Computed properties of AgAuN2O6 (P2)

This crystal was derived from AgNO3 (P21212) by replacing 50% of the Ag by Au in an ordered pattern.

Method
Structure relaxed by HSE06 in the program VASP. Relaxed separately: r2SCAN (VASP), the machine-learned potential MACE-MPA-0+D3(BJ) and SCAN+rVV10 (VASP).

Computing times, on virtual CPUs of a shared Intel Xeon server
Method | k-points | One run
HSE06 (VASP) | 4×3×3 | 5.7 min on 16 CPUs
r2SCAN (VASP) | 7×4×5 | 3.7 min on 1 CPU
SCAN+rVV10 (VASP) | 7×4×5 | 2.5 min on 2 CPUs
mBJ (VASP) | 7×4×5 | 5.6 min on 1 CPU
DD-RSH-CAM (VASP) | 4×3×3 | 5.9 min on 12 CPUs
MACE-MPA-0+D3(BJ) | n/a | under 1 s on 1 CPU
One run is the wall time to compute the 10-atom cell from scratch, at fixed geometry with those k-points, plus any analysis of its bands, orbitals and charges, which differs between methods. One run of DD-RSH-CAM (VASP) leaves out the run for its permittivity. Semilocal runs correct the energies, forces and stresses of HSE06 (VASP) for a coarse k-mesh, and a single run's time leaves them out.

A machine-learned potential finds that this structure, once disturbed, distorts and gains at least 43 meV per atom. SCAN+rVV10 is the meta-GGA SCAN with nonlocal correlation for dispersion forces. SCAN+rVV10 typically makes a semiconductor's gap 0.8 eV too narrow. The HSE06 k-mesh is coarse, which can put its gap about 0.05 eV off.

Properties
Property | Method and value
Band gap (eV) | HSE06 gives 3.08, r2SCAN gives 1.71, SCAN+rVV10 gives 1.61
Formation energy (eV/atom) | HSE06 gives −0.089, r2SCAN gives −0.109, MACE-MPA-0+D3(BJ) gives −0.286, SCAN+rVV10 gives −0.106
Volume per atom (Å³) | HSE06 gives 14.82, r2SCAN gives 13.40, MACE-MPA-0+D3(BJ) gives 14.20, SCAN+rVV10 gives 12.89

In HSE06 the gap is indirect. The hybrid DD-RSH-CAM in the program VASP disagrees on the band gap, giving 5.03 eV.

Stability
At 0 K, PBEsol in the program VASP finds it unstable against strain.

Structure
The crystal is monoclinic (P2). Its primitive cell in fractional coordinates:
a, b, c = 4.177, 7.174, 4.965 Å; α, β, γ = 90°, 90°, 85.21°
N 0 0.5 0.2917
N 0.5 0 0.6989
O 0 0.5 0.548
O 0.5 0 0.4325
O 0.2042 0.3955 0.171
O 0.7958 0.6045 0.171
O 0.6769 0.1025 0.8141
O 0.3231 0.8975 0.8141
Au 0 0 0.2838
Ag 0.5 0.5 0.7748

Ag has 4 O at 2.37 to 2.47 Å; N has 3 O at 1.23 to 1.32 Å.